Relaxed structures: Zr3CN2

The C and N atoms of Zr3CN2 were arranged in different patterns on the sites that they share. All patterns used one cell of 12 atoms with 6 of these sites, and the atoms and the lattice relaxed.

Zr3CN2 (C2/m), C2/m order with 50% unlike pairs, relaxed in r2SCAN (VASP):
{"group": "C2/m", "cell": {"a": 10.358, "b": 4.622, "c": 6.557, "beta": 108.39}, "sites": [["C", "4i", 0.1669, 0, 0.5855], ["N", "4i", 0.0003, 0.5, 0.2458], ["N", "4i", 0.1672, 0, 0.0818], ["Zr", "4i", 0.0011, 0, 0.2535], ["Zr", "4i", 0.1674, 0.5, 0.5823], ["Zr", "4i", 0.1691, 0.5, 0.0869]]}

Zr3CN2 (C2/m), C2/m order with 50% unlike pairs, relaxed in PBEsol (GPAW):
{"group": "C2/m", "cell": {"a": 10.258, "b": 4.579, "c": 6.492, "beta": 108.4}, "sites": [["C", "4i", 0.1668, 0, 0.5851], ["N", "4i", 0.0005, 0.5, 0.2469], ["N", "4i", 0.1673, 0, 0.0823], ["Zr", "4i", 0.0009, 0, 0.2519], ["Zr", "4i", 0.1668, 0.5, 0.5827], ["Zr", "4i", 0.1683, 0.5, 0.0854]]}

Zr3CN2 (C2/m), C2/m order with 50% unlike pairs, relaxed in optB88-vdW (CP2K):
{"group": "C2/m", "cell": {"a": 10.406, "b": 4.645, "c": 6.587, "beta": 108.39}, "sites": [["C", "4i", 0.1668, 0, 0.5852], ["N", "4i", 0.0005, 0.5, 0.2466], ["N", "4i", 0.1674, 0, 0.0821], ["Zr", "4i", 0.001, 0, 0.253], ["Zr", "4i", 0.1671, 0.5, 0.5825], ["Zr", "4i", 0.1689, 0.5, 0.0864]]}

Zr3CN2 (started in C2/m), relaxed in optB88-vdW (CP2K):
{"group": "Immm", "cell": {"a": 3.291, "b": 4.645, "c": 9.881}, "sites": [["C", "2d", 0, 0.5, 0], ["N", "4j", 0, 0.5, 0.3345], ["Zr", "2a", 0, 0, 0], ["Zr", "4i", 0, 0, 0.3354]]}

Zr3CN2 (C2/m), C2/m order with 56% unlike pairs, relaxed in r2SCAN (VASP):
{"group": "C2/m", "cell": {"a": 10.355, "b": 4.626, "c": 6.551, "beta": 108.43}, "sites": [["C", "4i", 0.1673, 0.5, 0.3318], ["N", "2a", 0, 0, 0], ["N", "2c", 0, 0, 0.5], ["N", "4i", 0.1672, 0.5, 0.8355], ["Zr", "2b", 0, 0.5, 0], ["Zr", "2d", 0, 0.5, 0.5], ["Zr", "4i", 0.1675, 0, 0.3346], ["Zr", "4i", 0.168, 0, 0.8317]]}

Zr3CN2 (C2/m), C2/m order with 56% unlike pairs, relaxed in PBEsol (GPAW):
{"group": "C2/m", "cell": {"a": 10.254, "b": 4.583, "c": 6.488, "beta": 108.44}, "sites": [["C", "4i", 0.1674, 0.5, 0.3322], ["N", "2a", 0, 0, 0], ["N", "2c", 0, 0, 0.5], ["N", "4i", 0.167, 0.5, 0.8351], ["Zr", "2b", 0, 0.5, 0], ["Zr", "2d", 0, 0.5, 0.5], ["Zr", "4i", 0.167, 0, 0.3338], ["Zr", "4i", 0.1673, 0, 0.8322]]}

Zr3CN2 (C2/m), C2/m order with 56% unlike pairs, relaxed in optB88-vdW (CP2K):
{"group": "C2/m", "cell": {"a": 10.403, "b": 4.648, "c": 6.582, "beta": 108.44}, "sites": [["C", "4i", 0.1674, 0.5, 0.3321], ["N", "2a", 0, 0, 0], ["N", "2c", 0, 0, 0.5], ["N", "4i", 0.1672, 0.5, 0.8352], ["Zr", "2b", 0, 0.5, 0], ["Zr", "2d", 0, 0.5, 0.5], ["Zr", "4i", 0.1673, 0, 0.3343], ["Zr", "4i", 0.1678, 0, 0.8319]]}
